Relaxed structures: BiSb3Se2Te4

In a sheet of BiSb3Se2Te4, one Sb atom in 6 (site 1 of 3) was replaced by Ge, Sn or Pb. All runs used one cell of 20 atoms, in which the atoms and the in-plane lattice relaxed.

Ge substituting for Sb (site 1 of 3) in a sheet of BiSb3Se2Te4, 1 in 6, relaxed in PBEsol (GPAW):
20
Lattice="0 -8.2553 0 7.1911 4.1276 0 0 0 20.0927" pbc="T T F"
Te 2.454 -4.128 6.547
Te 5.913 -2.051 6.512
Te 2.479 0 6.516
Te 5.913 2.051 6.512
Sb 3.596 -2.054 8.309
Bi 0.007 0 8.269
Bi 7.185 0 8.322
Sb 3.596 2.054 8.309
Se 1.261 -6.235 10.14
Se 4.78 -4.128 10.075
Se 1.261 -2.02 10.14
Se 4.724 0 10.095
Sb 2.418 -4.128 11.894
Sb 6.004 -2.068 11.875
Ge 2.41 0 11.851
Sb 6.004 2.068 11.875
Te 3.565 -1.969 13.524
Te 0.117 0 13.508
Te 3.565 1.969 13.524
Te 0.017 -4.128 13.589

Sn substituting for Sb (site 1 of 3) in a sheet of BiSb3Se2Te4, 1 in 6, spin-polarized, relaxed in PBEsol (GPAW):
20
Lattice="0 -8.3438 0 7.2438 4.1719 0 0 0 20.0927" pbc="T T F"
Te 2.496 -4.172 6.548
Te 5.959 -2.092 6.511
Te 2.488 0 6.536
Te 5.959 2.092 6.511
Sb 3.63 -2.078 8.298
Bi 0.004 0 8.29
Bi 7.242 0 8.256
Sb 3.63 2.078 8.298
Se 1.255 -6.293 10.12
Se 4.817 -4.172 10.084
Se 1.255 -2.051 10.12
Se 4.778 0 10.093
Sb 6.041 -2.097 11.849
Sb 6.041 2.097 11.849
Sb 2.438 -4.172 11.894
Sn 2.429 0 11.857
Te 0.004 -4.172 13.574
Te 7.223 -4.172 13.553
Te 3.659 -2.107 13.573
Te 3.659 2.107 13.573

Pb substituting for Sb (site 1 of 3) in a sheet of BiSb3Se2Te4, 1 in 6, spin-polarized, relaxed in PBEsol (GPAW):
20
Lattice="0 -8.3568 0 7.2732 4.1784 0 0 0 20.0927" pbc="T T F"
Te 2.518 -4.178 6.535
Te 5.966 -2.107 6.5
Te 2.497 0 6.544
Te 5.966 2.107 6.5
Bi 7.27 0 8.229
Sb 3.643 -2.082 8.294
Sb 3.643 2.082 8.294
Bi 7.272 4.178 8.279
Se 4.85 0 10.046
Se 1.233 -6.253 10.081
Se 4.835 -4.178 10.082
Se 1.233 -2.103 10.081
Sb 2.457 -4.178 11.889
Sb 6.066 -2.107 11.855
Pb 2.445 0 11.921
Sb 6.066 2.107 11.855
Te 3.724 -6.163 13.619
Te 0.011 -4.178 13.563
Te 7.166 -4.178 13.599
Te 3.724 -2.194 13.619
